Relaxed structures: Cd6S2Se3Te

In Cd6S2Se3Te, one Cd atom in 24 (site 3 of 6) was replaced by Mg, Ag or In. All runs used one cell of 48 atoms, in which the atoms and the lattice relaxed.

Cd6S2Se3Te (P3m1), relaxed in PBEsol:
{"group": "P3m1", "cell": {"a": 4.281, "c": 21.073}, "sites": [["Cd", "1a", 0, 0, 0.3394], ["Cd", "1a", 0, 0, 0.8404], ["Cd", "1b", "1/3", "2/3", 0.1485], ["Cd", "1b", "1/3", "2/3", 0.6731], ["Cd", "1c", "2/3", "1/3", 0.5059], ["Cd", "1c", "2/3", "1/3", 0.9941], ["S", "1a", 0, 0, 0.9603], ["S", "1c", "2/3", "1/3", 0.1146], ["Se", "1a", 0, 0, 0.4631], ["Se", "1b", "1/3", "2/3", 0.7979], ["Se", "1c", "2/3", "1/3", 0.6305], ["Te", "1b", "1/3", "2/3", 0.2823]]}

Cd6S2Se3Te (P3m1), relaxed in PBE0-1/3:
{"group": "P3m1", "cell": {"a": 4.315, "c": 21.19}, "sites": [["Cd", "1a", 0, 0, 0.0051], ["Cd", "1a", 0, 0, 0.495], ["Cd", "1b", "1/3", "2/3", 0.16], ["Cd", "1b", "1/3", "2/3", 0.6616], ["Cd", "1c", "2/3", "1/3", 0.3275], ["Cd", "1c", "2/3", "1/3", 0.8497], ["S", "1a", 0, 0, 0.8852], ["S", "1b", "1/3", "2/3", 0.0401], ["Se", "1a", 0, 0, 0.3697], ["Se", "1b", "1/3", "2/3", 0.537], ["Se", "1c", "2/3", "1/3", 0.2024], ["Te", "1c", "2/3", "1/3", 0.7167]]}

Mg substituting for Cd (site 3 of 6) in Cd6S2Se3Te (P3m1), 1 in 24, spin-polarized, relaxed in PBEsol:
{"group": "P3m1", "cell": {"a": 8.554, "c": 21.054}, "sites": [["Cd", "1a", 0, 0, 0.1484], ["Cd", "1b", "1/3", "2/3", 0.3404], ["Cd", "1b", "1/3", "2/3", 0.8403], ["Cd", "1c", "2/3", "1/3", 0.5059], ["Cd", "1c", "2/3", "1/3", 0.9935], ["Cd", "3d", 0.001, 0.5005, 0.6728], ["Cd", "3d", 0.1664, 0.3328, 0.5068], ["Cd", "3d", 0.1666, 0.3332, 0.9939], ["Cd", "3d", 0.3318, 0.1659, 0.8397], ["Cd", "3d", 0.3333, 0.1666, 0.3395], ["Cd", "3d", 0.5, 0, 0.1485], ["Mg", "1a", 0, 0, 0.673], ["S", "1b", "1/3", "2/3", 0.9602], ["S", "1c", "2/3", "1/3", 0.1142], ["S", "3d", 0.1667, 0.3333, 0.1145], ["S", "3d", 0.333, 0.1665, 0.9597], ["Se", "1a", 0, 0, 0.7952], ["Se", "1b", "1/3", "2/3", 0.4642], ["Se", "1c", "2/3", "1/3", 0.6305], ["Se", "3d", 0.0001, 0.5, 0.7977], ["Se", "3d", 0.1638, 0.3276, 0.6316], ["Se", "3d", 0.333, 0.1665, 0.4633], ["Te", "1a", 0, 0, 0.2823], ["Te", "3d", 0.0005, 0.5003, 0.2825]]}

Mg substituting for Cd (site 3 of 6) in Cd6S2Se3Te (P3m1), 1 in 24, spin-polarized, relaxed in r2SCAN:
{"group": "P3m1", "cell": {"a": 8.639, "c": 21.188}, "sites": [["Cd", "1a", 0, 0, 0.1494], ["Cd", "1b", "1/3", "2/3", 0.3401], ["Cd", "1b", "1/3", "2/3", 0.8399], ["Cd", "1c", "2/3", "1/3", 0.5054], ["Cd", "1c", "2/3", "1/3", 0.9936], ["Cd", "3d", 0.0012, 0.5006, 0.6723], ["Cd", "3d", 0.1663, 0.3325, 0.5066], ["Cd", "3d", 0.1666, 0.3332, 0.9941], ["Cd", "3d", 0.3314, 0.1657, 0.8391], ["Cd", "3d", 0.3333, 0.1666, 0.339], ["Cd", "3d", 0.5, 0.0001, 0.1495], ["Mg", "1a", 0, 0, 0.6726], ["S", "1b", "1/3", "2/3", 0.96], ["S", "1c", "2/3", "1/3", 0.1142], ["S", "3d", 0.1667, 0.3333, 0.1145], ["S", "3d", 0.3328, 0.1664, 0.9593], ["Se", "1a", 0, 0, 0.7943], ["Se", "1b", "1/3", "2/3", 0.4648], ["Se", "1c", "2/3", "1/3", 0.6305], ["Se", "3d", 0.0001, 0.5, 0.7976], ["Se", "3d", 0.163, 0.326, 0.632], ["Se", "3d", 0.333, 0.1665, 0.4635], ["Te", "1a", 0, 0, 0.2828], ["Te", "3d", 0.0007, 0.5003, 0.2831]]}

Ag substituting for Cd (site 3 of 6) in Cd6S2Se3Te (P3m1), 1 in 24, relaxed in PBEsol:
{"group": "P3m1", "cell": {"a": 8.526, "c": 21.111}, "sites": [["Ag", "1a", 0, 0, 0.6732], ["Cd", "1a", 0, 0, 0.1479], ["Cd", "1b", "1/3", "2/3", 0.3398], ["Cd", "1b", "1/3", "2/3", 0.8388], ["Cd", "1c", "2/3", "1/3", 0.5077], ["Cd", "1c", "2/3", "1/3", 0.9934], ["Cd", "3d", 0.0044, 0.5022, 0.6723], ["Cd", "3d", 0.1667, 0.3333, 0.9932], ["Cd", "3d", 0.1677, 0.3354, 0.5085], ["Cd", "3d", 0.3288, 0.1644, 0.8396], ["Cd", "3d", 0.3331, 0.1666, 0.3413], ["Cd", "3d", 0.5001, 0.0001, 0.1479], ["S", "1b", "1/3", "2/3", 0.9595], ["S", "1c", "2/3", "1/3", 0.1142], ["S", "3d", 0.1667, 0.3334, 0.1141], ["S", "3d", 0.3337, 0.1669, 0.9602], ["Se", "1a", 0, 0, 0.7959], ["Se", "1b", "1/3", "2/3", 0.4623], ["Se", "1c", "2/3", "1/3", 0.6315], ["Se", "3d", 0.1639, 0.3278, 0.6313], ["Se", "3d", 0.3327, 0.1663, 0.4637], ["Se", "3d", 0.5006, 0.0012, 0.7974], ["Te", "1a", 0, 0, 0.282], ["Te", "3d", 0.5005, 0.001, 0.2818]]}

Ag substituting for Cd (site 3 of 6) in Cd6S2Se3Te (P3m1), 1 in 24, relaxed in r2SCAN:
{"group": "P3m1", "cell": {"a": 8.608, "c": 21.3}, "sites": [["Ag", "1a", 0, 0, 0.6729], ["Cd", "1a", 0, 0, 0.1478], ["Cd", "1b", "1/3", "2/3", 0.3399], ["Cd", "1b", "1/3", "2/3", 0.8387], ["Cd", "1c", "2/3", "1/3", 0.5078], ["Cd", "1c", "2/3", "1/3", 0.9933], ["Cd", "3d", 0.0039, 0.5019, 0.6726], ["Cd", "3d", 0.1666, 0.3332, 0.993], ["Cd", "3d", 0.1676, 0.3353, 0.5084], ["Cd", "3d", 0.329, 0.1645, 0.8395], ["Cd", "3d", 0.3332, 0.1666, 0.3413], ["Cd", "3d", 0.5, 0.0001, 0.1477], ["S", "1b", "1/3", "2/3", 0.9595], ["S", "1c", "2/3", "1/3", 0.1142], ["S", "3d", 0.1667, 0.3334, 0.114], ["S", "3d", 0.3338, 0.1669, 0.9602], ["Se", "1a", 0, 0, 0.7968], ["Se", "1b", "1/3", "2/3", 0.4622], ["Se", "1c", "2/3", "1/3", 0.6315], ["Se", "3d", 0.165, 0.3301, 0.6311], ["Se", "3d", 0.3328, 0.1664, 0.4637], ["Se", "3d", 0.5006, 0.0011, 0.7976], ["Te", "1a", 0, 0, 0.2822], ["Te", "3d", 0.5005, 0.0009, 0.282]]}

In substituting for Cd (site 3 of 6) in Cd6S2Se3Te (P3m1), 1 in 24, relaxed in PBEsol:
{"group": "P3m1", "cell": {"a": 8.593, "c": 21.08}, "sites": [["Cd", "1a", 0, 0, 0.1491], ["Cd", "1b", "1/3", "2/3", 0.3377], ["Cd", "1b", "1/3", "2/3", 0.8419], ["Cd", "1c", "2/3", "1/3", 0.5041], ["Cd", "1c", "2/3", "1/3", 0.9951], ["Cd", "3d", 0.1665, 0.3331, 0.5031], ["Cd", "3d", 0.1667, 0.3335, 0.9952], ["Cd", "3d", 0.3334, 0.1667, 0.3378], ["Cd", "3d", 0.3362, 0.1681, 0.8417], ["Cd", "3d", 0.5, 0, 0.149], ["Cd", "3d", 0.5019, 0.0039, 0.6743], ["In", "1a", 0, 0, 0.672], ["S", "1b", "1/3", "2/3", 0.961], ["S", "1c", "2/3", "1/3", 0.1151], ["S", "3d", 0.1666, 0.3333, 0.1152], ["S", "3d", 0.333, 0.1665, 0.9608], ["Se", "1a", 0, 0, 0.7981], ["Se", "1b", "1/3", "2/3", 0.4625], ["Se", "1c", "2/3", "1/3", 0.6296], ["Se", "3d", 0.0006, 0.5003, 0.7984], ["Se", "3d", 0.1685, 0.3369, 0.6298], ["Se", "3d", 0.3337, 0.1669, 0.4625], ["Te", "1a", 0, 0, 0.2827], ["Te", "3d", 0.5, 0.0001, 0.2825]]}

In substituting for Cd (site 3 of 6) in Cd6S2Se3Te (P3m1), 1 in 24, relaxed in r2SCAN:
{"group": "P3m1", "cell": {"a": 8.673, "c": 21.263}, "sites": [["Cd", "1a", 0, 0, 0.1491], ["Cd", "1b", "1/3", "2/3", 0.3377], ["Cd", "1b", "1/3", "2/3", 0.8416], ["Cd", "1c", "2/3", "1/3", 0.5043], ["Cd", "1c", "2/3", "1/3", 0.995], ["Cd", "3d", 0, 0.5, 0.149], ["Cd", "3d", 0.1666, 0.3333, 0.5032], ["Cd", "3d", 0.1667, 0.3335, 0.9951], ["Cd", "3d", 0.3334, 0.1667, 0.338], ["Cd", "3d", 0.3362, 0.1681, 0.8415], ["Cd", "3d", 0.5017, 0.0035, 0.6741], ["In", "1a", 0, 0, 0.6719], ["S", "1b", "1/3", "2/3", 0.9607], ["S", "1c", "2/3", "1/3", 0.1149], ["S", "3d", 0.1666, 0.3333, 0.115], ["S", "3d", 0.333, 0.1665, 0.9606], ["Se", "1a", 0, 0, 0.7977], ["Se", "1b", "1/3", "2/3", 0.4627], ["Se", "1c", "2/3", "1/3", 0.6299], ["Se", "3d", 0.0005, 0.5003, 0.7983], ["Se", "3d", 0.1679, 0.3358, 0.63], ["Se", "3d", 0.3337, 0.1668, 0.4629], ["Te", "1a", 0, 0, 0.283], ["Te", "3d", 0.5001, 0.0002, 0.2828]]}
